Relaxed structures: Ta2O5

One point defect at a time was put into Ta2O5: O vacancy (site 3 of 3); Ta interstitial. The perfect cell has 28 atoms. Its lattice was held, and the atoms relaxed.

A neutral O vacancy (site 3 of 3) in Ta2O5 (Pbam), 28-atom cell, relaxed in PBEsol (VASP):
{"group": "C2/m", "cell": {"a": 11.403, "b": 7.143, "c": 11.963, "beta": 90.0}, "sites": [["O", "2b", 0, 0.5, 0], ["O", "4i", 0.0683, 0.5, 0.2259], ["O", "4i", 0.0816, 0, 0.2092], ["O", "4i", 0.179, 0.5, 0.7274], ["O", "4i", 0.1839, 0, 0.7389], ["O", "4i", 0.2462, 0, 0.5016], ["O", "8j", 0.1141, 0.246, 0.8878], ["O", "8j", 0.1278, 0.2491, 0.374], ["Ta", "4i", 0.055, 0, 0.8682], ["Ta", "4i", 0.0657, 0.5, 0.8554], ["Ta", "4i", 0.1847, 0, 0.3528], ["Ta", "4i", 0.1875, 0.5, 0.3505]]}

A neutral Ta interstitial in Ta2O5 (Pbam), 28-atom cell, spin-polarized, relaxed in PBEsol (VASP):
29
Lattice="-5.7014 0 -3.5717 5.7014 0 -3.5717 0 -11.9627 0" pbc="T T T"
O -0.384 -2.865 -5.712
Ta -1.82 -4.242 -5.51
O 0.396 -9.097 -5.354
Ta 1.825 -7.633 -5.407
Ta 0.937 -1.611 -5.438
O -0.086 -0.011 -5.395
Ta -1.1 -10.182 -5.306
O -2.871 -5.856 -5.257
O 2.473 -3.269 -5.3
O -2.592 -8.845 -5.242
O 1.291 -7.142 -3.687
O -1.223 -4.417 -3.724
O 4.452 -5.177 -3.638
O -3.96 -1.313 -3.575
O 1.481 -1.347 -3.614
O 4.042 -10.667 -3.519
O -1.527 -10.604 -3.468
O -4.778 -7.131 -3.531
O -2.616 -6.124 -2.028
Ta -1.718 -4.312 -1.888
O 2.48 -3.061 -1.928
Ta 1.787 -7.402 -1.838
Ta 1.032 -1.663 -1.781
O 0.128 -11.9 -1.694
Ta -0.926 -10.293 -1.679
O 0.299 -8.88 -1.717
O -0.369 -2.85 -1.655
O -2.317 -8.71 -1.64
Ta -0.914 -7.114 -1.026
